Relaxed structures: LiBiO3

Films of LiBiO3 with (11-20) faces were cut to different thicknesses. Each has the bulk's composition, and bare surfaces. The in-plane lattice was held at the bulk's, and all atoms relaxed.

The (11-20) surface of LiBiO3 (R-3c), 5.4 Å film, relaxed in PBEsol (VASP):
20
Lattice="7.8373 -0.0008 0 -0.3838 5.6631 0 0 0 17.6131" pbc="T T F"
O 3.397 1.044 6.505
O 0.138 4.618 6.505
O 5.686 2.831 6.754
Li 5.878 -0.001 6.943
Li 1.959 0 7.243
Bi 3.784 2.591 7.659
Bi 7.588 3.071 7.659
O 7.213 1.027 8.09
O 4.159 4.635 8.09
O 1.767 2.831 8.343
O 1.959 0 9.27
O 4.351 1.804 9.523
O 7.021 3.858 9.523
Bi 7.78 0.24 9.954
Bi 3.593 5.422 9.954
Li 1.767 2.831 10.37
Li 5.686 2.831 10.67
O 5.878 -0.001 10.859
O 0.33 1.787 11.108
O 3.205 3.876 11.108

The (11-20) surface of LiBiO3 (R-3c), 8.1 Å film, relaxed in PBEsol (VASP):
30
Lattice="7.8373 -0.0008 0 -0.3838 5.6631 0 0 0 20.3153" pbc="T T F"
O 3.404 1.042 6.504
O 0.131 4.621 6.504
O 5.686 2.831 6.641
Li 5.878 -0.001 7.197
Li 1.959 0 7.289
Bi 3.789 2.672 7.546
Bi 7.583 2.99 7.546
O 1.767 2.831 8.164
O 7.216 1.021 8.298
O 4.156 4.641 8.298
O 1.959 0 9.336
O 4.4 1.852 9.349
O 6.972 3.81 9.349
Li 1.767 2.831 10.027
Bi 0 0 10.158
Bi 3.919 0 10.158
Li 5.686 2.831 10.289
O 5.878 -0.001 10.98
O 0.481 1.853 10.967
O 3.054 3.81 10.967
O 3.298 1.021 12.017
O 0.237 4.642 12.017
O 5.686 2.831 12.152
Bi -0.129 2.672 12.769
Bi 3.664 2.991 12.769
Li 5.878 -0.001 13.026
Li 1.959 0 13.118
O 1.767 2.831 13.674
O 7.323 1.041 13.811
O 4.049 4.621 13.811

The (11-20) surface of LiBiO3 (R-3c), 10.8 Å film, relaxed in PBEsol (VASP):
40
Lattice="7.8373 -0.0008 0 -0.3838 5.6631 0 0 0 23.0174" pbc="T T F"
O 3.27 1.144 6.402
O 0.265 4.519 6.402
O 5.686 2.831 6.699
Li 1.959 0 7.241
Li 5.878 -0.001 7.236
Bi 3.752 2.662 7.556
Bi 7.62 3 7.556
O 7.279 1.006 8.242
O 4.093 4.656 8.242
O 1.767 2.831 8.319
O 1.959 0 9.312
O 4.446 1.783 9.294
O 6.926 3.879 9.294
Bi 0.006 0.068 10.117
Bi 3.529 5.594 10.117
Li 1.767 2.831 10.195
Li 5.686 2.831 10.274
O 5.878 -0.001 10.874
O 0.422 1.876 11.112
O 3.112 3.786 11.112
O 3.304 0.955 11.906
O 0.231 4.708 11.906
O 5.686 2.831 12.143
Li 5.878 -0.001 12.743
Li 1.959 0 12.823
Bi 3.721 2.763 12.9
Bi -0.186 2.9 12.9
O 7.118 1.048 13.723
O 1.767 2.831 13.705
O 4.254 4.614 13.723
O 1.959 0 14.699
O 4.285 1.824 14.775
O 7.087 3.838 14.775
Bi 7.812 0.169 15.461
Bi 3.56 5.493 15.461
Li 1.767 2.831 15.776
Li 5.686 2.831 15.782
O 5.878 -0.001 16.319
O 0.457 1.687 16.615
O 3.078 3.976 16.615
